Y4Sc2InGaN8 (Cm)

Y4Sc2InGaN8 was modelled from Y2ScInN4 (C2/m; itself made from Y3ScN4 by substitution) by replacing 50% of the In by Ga in an ordered pattern.

Quantum ESPRESSO relaxed the cell in PBEsol, with GBRV 1.5 ultrasoft PBEsol pseudopotentials, cutoffs of 50 Ry for the orbitals and 400 Ry for the density, and Gaussian smearing of 0.02 eV. That geometry also served for r2SCAN (VASP). A copy was also relaxed with the machine-learned potential PET-OMat-S.

Computing times, on virtual CPUs of a shared server
Method | k-points | One run
PBEsol (Quantum ESPRESSO) | 8×5×8 | 5.7 min on 16 CPUs
r2SCAN (VASP) | 8×5×8 | not given
PET-OMat-S | n/a | under 1 s on 1 CPU
One run is the wall time to compute the 16-atom cell from scratch, at fixed geometry with those k-points, plus any analysis of its bands, orbitals and charges, which differs between methods.

The crystal is monoclinic (Cm). Its primitive cell in extended XYZ format, in Å:
16
Lattice="0 3.3016 0 -0.5908 0 5.7113 10.8823 -1.6508 -0.1591" pbc="T T T"
N 1.287 1.651 1.168
N 3.988 0 0.284
N 9.492 1.651 1.647
N 6.577 0 2.428
N 0.735 0 4.016
N 3.635 1.651 3.052
N 9.143 0 4.548
N 6.212 1.651 5.289
Sc 0.017 0 0.021
Sc -0.261 1.651 2.88
Y 8.171 0 0.617
Y 5.284 1.651 1.344
Y 4.956 0 4.168
Y 2.095 1.651 4.878
Ga 2.558 0 1.899
In 7.857 1.651 3.481

At 0 K, PET-OMat-S finds a vibration that is very soft or unstable. Its PBEsol energy of mixing from Y2ScInN4 and Y2ScGaN4 in the C2/m structure is +3 meV/atom.

Property | PBEsol | PET-OMat-S | r2SCAN
Band gap (eV) | 0.72 | n/a | 1.20
Formation energy (eV/atom) | −1.382 | −1.284 | n/a
Volume per atom (Å³) | 12.81 | 13.24 | n/a
Harmonic-mean electron mass (m_e) | 0.306 | n/a | 0.342
Harmonic-mean hole mass (m_e) | 0.57 | n/a | 0.63

In PBEsol the gap is indirect; the valence edge is mainly N p; the conduction edge is mainly Y d and Sc d.